CdZn2Te2Se (P3m1)

CdZn2Te2Se was derived from MgZn2O3 (P3m1; itself made from ZnO by substitution) by replacing Mg by Cd, then replacing O by Se, then replacing 66.7% of the Se by Te in an ordered pattern.

Structure relaxed by PBE in the program VASP. Also run on that structure: the hybrid HSE06@PBE (GPAW) and TASK (GPAW). Relaxed separately: the machine-learned potential PET-OMat-S+D3(BJ).

Computing times, on virtual CPUs of a shared server
Method | k-points | One run
PBE (VASP) | 8×8×3 | not given
TASK (GPAW) | 8×8×3 | 3 min on 2 CPUs
HSE06@PBE (GPAW) | 4×4×2 | 93 s on 2 CPUs
PET-OMat-S+D3(BJ) | n/a | under 1 s on 1 CPU
One run is the wall time to compute the 6-atom cell from scratch, at fixed geometry with those k-points, plus any analysis of its bands, orbitals and charges, which differs between methods.

Spin-orbit coupling is left out of the properties listed below, though the crystal holds Te.

The crystal is trigonal (P3m1). Its primitive cell in JSON:
{"lattice_angstrom": [[4.3637, 0.0, 0.0], [-2.1819, 3.7791, 0.0], [0.0, 0.0, 10.7767]], "species": ["Se", "Te", "Te", "Cd", "Zn", "Zn"], "fractional": [[0.6667, 0.3333, 0.9159], [0.3333, 0.6667, 0.6016], [0.0, 0.0, 0.2276], [0.3333, 0.6667, 0.339], [0.0, 0.0, 0.9804], [0.6667, 0.3333, 0.6854]]}

Cd has 4 Te at 2.79 to 2.83 Å.

At 0 K, PET-OMat-S+D3(BJ) finds almost no stiffness against one strain. Its PBE energy of mixing from CdZn2Se3 and CdZn2Te3 in the P3m1 structure is +28 meV/atom.

Method | Band gap (eV) | Formation energy (eV/atom) | Volume per atom (Å³)
PBE | 0.15 | −0.488 | 29.62
HSE06@PBE | 0.82 | n/a | n/a
PET-OMat-S+D3(BJ) | n/a | −0.413 | 28.33
TASK | 1.38 | n/a | n/a

The PBE gap is so narrow that the bands may be crossed or inverted.